Relaxed structures: TiWAl6

One point defect at a time was put into TiWAl6: Ti-on-Al antisite (next to 8 Al, 2 Ti and 2 W); Al vacancy (next to 8 Al, 3 Ti and 1 W); W-on-Al antisite (next to 8 Al, 1 Ti and 3 W). The perfect cell has 24 atoms. Its lattice was held, and the atoms relaxed.

A neutral Ti-on-Al antisite (next to 8 Al, 2 Ti and 2 W) in TiWAl6 (C2/m), 24-atom cell, relaxed in r2SCAN (VASP):
24
Lattice="5.6661 4.6024 0.0037 5.6661 -4.6024 -0.0037 0 -3.1354 -6.9534" pbc="T T T"
W 5.666 -7.736 -6.955
Al 5.666 -5.046 -6.116
Al 3.777 -0.483 -6.071
Al 7.555 -0.483 -6.071
Ti 5.666 -2.434 -5.265
Al 1.885 -2.387 -5.198
Al 9.447 -2.387 -5.198
Al 3.764 -4.246 -4.36
Al 7.568 -4.246 -4.36
Al 5.666 0.29 -4.333
Ti 5.666 -6.154 -3.504
Ti 3.756 -1.538 -3.44
Ti 7.576 -1.538 -3.44
Al 5.666 -3.405 -2.606
Al 3.776 1.139 -2.593
Al 7.556 1.139 -2.593
Al 1.854 -0.751 -1.76
Al 9.478 -0.751 -1.76
Al 5.666 -0.729 -1.691
Al 3.767 -2.68 -0.874
Al 7.566 -2.68 -0.874
Al 5.666 1.893 -0.864
W 3.677 -0.024 -0.022
W 7.656 -0.024 -0.022

A neutral Ti-on-Al antisite (next to 8 Al, 2 Ti and 2 W) in TiWAl6 (C2/m), 24-atom cell, relaxed in PBEsol (VASP):
24
Lattice="5.6598 4.6048 0.0004 5.6598 -4.6048 -0.0004 0 -3.1321 -6.9452" pbc="T T T"
W 5.66 -7.732 -6.945
Al 5.66 -5.037 -6.105
Al 3.776 -0.482 -6.063
Al 7.544 -0.482 -6.063
Ti 5.66 -2.434 -5.27
Al 1.877 -2.378 -5.191
Al 9.443 -2.378 -5.191
Al 3.762 -4.242 -4.355
Al 7.557 -4.242 -4.355
Al 5.66 0.284 -4.329
Ti 5.66 -6.158 -3.496
Ti 3.754 -1.539 -3.44
Ti 7.565 -1.539 -3.44
Al 5.66 -3.399 -2.61
Al 3.773 1.14 -2.593
Al 7.547 1.14 -2.593
Al 1.851 -0.756 -1.758
Al 9.468 -0.756 -1.758
Al 5.66 -0.73 -1.684
Al 3.764 -2.679 -0.872
Al 7.555 -2.679 -0.872
Al 5.66 1.891 -0.859
W 3.668 -0.021 -0.015
W 7.652 -0.021 -0.015

A neutral Al vacancy (next to 8 Al, 3 Ti and 1 W) in TiWAl6 (C2/m), 24-atom cell, relaxed in r2SCAN (VASP):
23
Lattice="5.6661 4.6024 0.0037 5.6661 -4.6024 -0.0037 0 -3.1354 -6.9534" pbc="T T T"
W 3.791 -3.131 -6.949
W 7.541 -3.131 -6.949
Al 5.666 -5.052 -6.117
Al 3.903 -0.417 -6.001
Al 7.429 -0.417 -6.001
Al 1.831 -2.432 -5.212
Al 5.666 -2.363 -5.179
Al 9.501 -2.432 -5.212
Al 3.76 -4.29 -4.378
Al 7.573 -4.29 -4.378
Ti 5.666 -6.144 -3.467
Ti 3.748 -1.594 -3.479
Ti 7.584 -1.594 -3.479
Al 5.666 -3.439 -2.573
Al 3.833 1.106 -2.635
Al 7.499 1.106 -2.635
Al 5.666 -0.726 -1.798
Al 1.903 -0.747 -1.748
Al 9.429 -0.747 -1.748
Al 5.666 1.92 -0.871
Al 3.713 -2.668 -0.847
Al 7.619 -2.668 -0.847
W 5.666 -4.574 -0.074

A neutral Al vacancy (next to 8 Al, 3 Ti and 1 W) in TiWAl6 (C2/m), 24-atom cell, relaxed in PBEsol (VASP):
23
Lattice="5.6598 4.6048 0.0004 5.6598 -4.6048 -0.0004 0 -3.1321 -6.9452" pbc="T T T"
W 3.79 -3.126 -6.939
W 7.53 -3.126 -6.939
Al 5.66 -5.048 -6.114
Al 3.912 -0.407 -5.98
Al 7.408 -0.407 -5.98
Al 1.82 -2.425 -5.205
Al 5.66 -2.352 -5.165
Al 9.5 -2.425 -5.205
Al 3.757 -4.29 -4.37
Al 7.562 -4.29 -4.37
Ti 5.66 -6.13 -3.453
Ti 3.73 -1.602 -3.474
Ti 7.589 -1.602 -3.474
Al 3.849 1.102 -2.654
Al 7.47 1.102 -2.654
Al 5.66 -3.437 -2.569
Al 5.66 -0.736 -1.806
Al 1.903 -0.748 -1.743
Al 9.417 -0.748 -1.743
Al 5.66 1.921 -0.871
Al 3.699 -2.67 -0.845
Al 7.621 -2.67 -0.845
W 5.66 -4.576 -0.075

A neutral W-on-Al antisite (next to 8 Al, 1 Ti and 3 W) in TiWAl6 (C2/m), 24-atom cell, relaxed in r2SCAN (VASP):
24
Lattice="5.6661 4.6024 0.0037 5.6661 -4.6024 -0.0037 0 -3.1354 -6.9534" pbc="T T T"
W 3.752 -3.181 -6.933
W 7.58 -3.181 -6.933
W 5.666 -5.05 -6.107
Al 3.808 -0.473 -6.067
Al 7.524 -0.473 -6.067
Al 5.666 -2.443 -5.195
Al 1.879 -2.322 -5.233
Al 9.453 -2.322 -5.233
Al 3.762 -4.264 -4.353
Al 7.57 -4.264 -4.353
Al 5.666 0.3 -4.33
Ti 5.666 -6.128 -3.526
Ti 3.775 -1.562 -3.46
Ti 7.558 -1.562 -3.46
Al 5.666 -3.408 -2.605
Al 3.781 1.132 -2.616
Al 7.551 1.132 -2.616
Al 1.885 -0.756 -1.751
Al 9.447 -0.756 -1.751
Al 5.666 -0.774 -1.715
Al 3.74 -2.693 -0.868
Al 7.592 -2.693 -0.868
Al 5.666 1.918 -0.858
W 5.666 -4.574 -0.029

A neutral W-on-Al antisite (next to 8 Al, 1 Ti and 3 W) in TiWAl6 (C2/m), 24-atom cell, relaxed in PBEsol (VASP):
24
Lattice="5.6598 4.6048 0.0004 5.6598 -4.6048 -0.0004 0 -3.1321 -6.9452" pbc="T T T"
W 3.735 -3.188 -6.919
W 7.585 -3.188 -6.919
W 5.66 -5.031 -6.107
Al 3.807 -0.471 -6.06
Al 7.513 -0.471 -6.06
Al 5.66 -2.435 -5.199
Al 1.87 -2.313 -5.224
Al 9.45 -2.313 -5.224
Al 3.761 -4.266 -4.348
Al 7.559 -4.266 -4.348
Al 5.66 0.303 -4.323
Ti 5.66 -6.127 -3.524
Ti 3.77 -1.559 -3.455
Ti 7.55 -1.559 -3.455
Al 5.66 -3.404 -2.606
Al 3.775 1.133 -2.614
Al 7.545 1.133 -2.614
Al 1.877 -0.762 -1.75
Al 9.443 -0.762 -1.75
Al 5.66 -0.772 -1.705
Al 3.739 -2.695 -0.864
Al 7.58 -2.695 -0.864
Al 5.66 1.912 -0.858
W 5.66 -4.567 -0.024
